Relaxed structures: Bi4Se3

One point defect at a time was put into Bi4Se3: Bi vacancy (next to 6 Se); Se-on-Bi antisite (next to 3 Bi and 3 Se); C interstitial. The perfect cell has 28 atoms. Its lattice was held, and the atoms relaxed.

Bi4Se3 (R-3m), relaxed in PBE+D3(BJ) (Quantum ESPRESSO):
{"group": "R-3m", "cell": {"a": 4.271, "c": 39.433}, "sites": [["Bi", "6c", 0, 0, 0.1446], ["Bi", "6c", 0, 0, 0.2868], ["Se", "3a", 0, 0, 0], ["Se", "6c", 0, 0, 0.4183]]}

Bi4Se3 (R-3m), relaxed in PBE+D3 (CP2K):
{"group": "R-3m", "cell": {"a": 4.334, "c": 40.03}, "sites": [["Bi", "6c", 0, 0, 0.1451], ["Bi", "6c", 0, 0, 0.2872], ["Se", "3a", 0, 0, 0], ["Se", "6c", 0, 0, 0.4172]]}

A neutral Bi vacancy (next to 6 Se) in Bi4Se3 (R-3m), 28-atom cell, spin-polarized, relaxed in PBE+D3(BJ) (Quantum ESPRESSO):
{"group": "R3m", "cell": {"a": 8.542, "c": 39.433}, "sites": [["Bi", "3a", 0, 0, 0.3575], ["Bi", "3a", 0, 0, 0.6368], ["Bi", "3a", 0, 0, 0.7913], ["Bi", "9b", 0.0025, 0.5012, 0.7878], ["Bi", "9b", 0.0039, 0.5019, 0.214], ["Bi", "9b", 0.0073, 0.5037, 0.3543], ["Bi", "9b", 0.168, 0.3359, 0.9771], ["Se", "3a", 0, 0, 0.0801], ["Se", "3a", 0, 0, 0.4996], ["Se", "3a", 0, 0, 0.9192], ["Se", "9b", 0.004, 0.502, 0.5], ["Se", "9b", 0.0055, 0.5028, 0.0823], ["Se", "9b", 0.1725, 0.345, 0.252]]}

A neutral Bi vacancy (next to 6 Se) in Bi4Se3 (R-3m), 28-atom cell, spin-polarized, relaxed in PBE+D3 (CP2K) (doubtful):
{"group": "R3m", "cell": {"a": 8.667, "c": 40.03}, "sites": [["Bi", "3a", 0, 0, 0.1375], ["Bi", "3a", 0, 0, 0.291], ["Bi", "3a", 0, 0, 0.8575], ["Bi", "9b", 0.0012, 0.5006, 0.2879], ["Bi", "9b", 0.0042, 0.5021, 0.7141], ["Bi", "9b", 0.0081, 0.5041, 0.8528], ["Bi", "9b", 0.1685, 0.3371, 0.4783], ["Se", "3a", 0, 0, 0.4187], ["Se", "3a", 0, 0, 0.5814], ["Se", "3a", 0, 0, 0.9998], ["Se", "9b", 0.0097, 0.5049, 0.5828], ["Se", "9b", 0.0102, 0.5051, 0.9993], ["Se", "9b", 0.1751, 0.3502, 0.7519]]}

A neutral Se-on-Bi antisite (next to 3 Bi and 3 Se) in Bi4Se3 (R-3m), 28-atom cell, relaxed in PBE+D3(BJ) (Quantum ESPRESSO):
{"group": "R3m", "cell": {"a": 8.542, "c": 39.433}, "sites": [["Bi", "3a", 0, 0, 0.2131], ["Bi", "3a", 0, 0, 0.6446], ["Bi", "3a", 0, 0, 0.7866], ["Bi", "9b", 0.0004, 0.5002, 0.6443], ["Bi", "9b", 0.0009, 0.5004, 0.2135], ["Bi", "9b", 0.0019, 0.5009, 0.3563], ["Bi", "9b", 0.1671, 0.3341, 0.1201], ["Se", "3a", 0, 0, 0.082], ["Se", "3a", 0, 0, 0.3459], ["Se", "3a", 0, 0, 0.5011], ["Se", "3a", 0, 0, 0.9205], ["Se", "9b", 0.0014, 0.5007, 0.9188], ["Se", "9b", 0.002, 0.501, 0.0817], ["Se", "9b", 0.0028, 0.5014, 0.5006]]}

A neutral Se-on-Bi antisite (next to 3 Bi and 3 Se) in Bi4Se3 (R-3m), 28-atom cell, relaxed in PBE+D3 (CP2K):
{"group": "R3m", "cell": {"a": 8.667, "c": 40.03}, "sites": [["Bi", "3a", 0, 0, 0.1449], ["Bi", "3a", 0, 0, 0.2874], ["Bi", "3a", 0, 0, 0.713], ["Bi", "9b", 0.0008, 0.5004, 0.7133], ["Bi", "9b", 0.0015, 0.5008, 0.8554], ["Bi", "9b", 0.1668, 0.3336, 0.4778], ["Bi", "9b", 0.1671, 0.3342, 0.6205], ["Se", "3a", 0, 0, 0.0012], ["Se", "3a", 0, 0, 0.4195], ["Se", "3a", 0, 0, 0.5831], ["Se", "3a", 0, 0, 0.8454], ["Se", "9b", 0.0007, 0.5003, 0.583], ["Se", "9b", 0.001, 0.5005, 0.4177], ["Se", "9b", 0.0021, 0.5011, 0.0008]]}

A neutral C interstitial in Bi4Se3 (R-3m), 28-atom cell, relaxed in PBE+D3(BJ) (Quantum ESPRESSO):
29
Lattice="-8.542 0 0 -4.271 7.3976 0 0 -4.9317 -13.1443" pbc="T T T"
Se -4.354 -4.891 -13.126
Se -6.445 -1.268 -13.126
Se -2.166 -1.212 -13.054
Se -4.384 2.438 -13.063
Bi -6.452 -3.687 -11.299
Bi -2.224 -3.669 -11.288
Bi -8.571 0.021 -11.303
Bi -4.323 -0.035 -11.288
Se -8.589 -2.443 -9.79
Se -10.714 1.238 -9.79
Se -6.462 1.239 -9.756
Se -4.353 -2.475 -9.686
Bi -1.82 -1.013 -7.526
Bi -4.315 2.479 -7.471
Bi -6.499 -1.205 -7.32
Bi -8.597 2.428 -7.32
Bi -4.142 -0.107 -5.794
Bi -6.468 3.921 -5.794
Bi -10.767 3.685 -5.616
Bi -8.426 0.105 -5.317
Se -5.739 1.657 -3.909
Se -2.236 1.183 -3.298
Se -8.651 4.907 -3.339
Se -4.398 4.927 -3.298
C -7.276 0.769 -3.229
Bi -8.573 2.252 -1.924
Bi -10.911 6.302 -1.924
Bi -6.583 6.1 -1.786
Bi -4.202 2.544 -1.661

A neutral C interstitial in Bi4Se3 (R-3m), 28-atom cell, relaxed in PBE+D3 (CP2K):
29
Lattice="-8.6671 0 0 -4.3336 7.5059 0 0 -5.004 -13.3434" pbc="T T T"
Se -4.416 -4.952 -13.327
Se -6.53 -1.29 -13.327
Se -4.451 2.473 -13.265
Se -2.218 -1.242 -13.243
Bi -6.567 -3.753 -11.477
Bi -2.262 -3.726 -11.473
Bi -8.702 0.018 -11.482
Bi -4.391 -0.038 -11.473
Se -8.723 -2.469 -9.969
Se -10.867 1.244 -9.969
Se -6.562 1.254 -9.951
Se -4.433 -2.521 -9.891
Bi -1.879 -1.046 -7.577
Bi -4.342 2.536 -7.572
Bi -6.541 -1.209 -7.409
Bi -8.685 2.503 -7.409
Bi -4.2 -0.051 -5.885
Bi -6.511 3.952 -5.885
Bi -10.892 3.758 -5.726
Bi -8.534 0.116 -5.463
Se -5.853 1.663 -3.922
Se -8.78 4.978 -3.357
C -7.413 0.763 -3.259
Se -2.266 1.197 -3.313
Se -4.464 5.003 -3.313
Bi -8.72 2.276 -1.943
Bi -11.089 6.38 -1.943
Bi -6.699 6.179 -1.804
Bi -4.268 2.579 -1.696
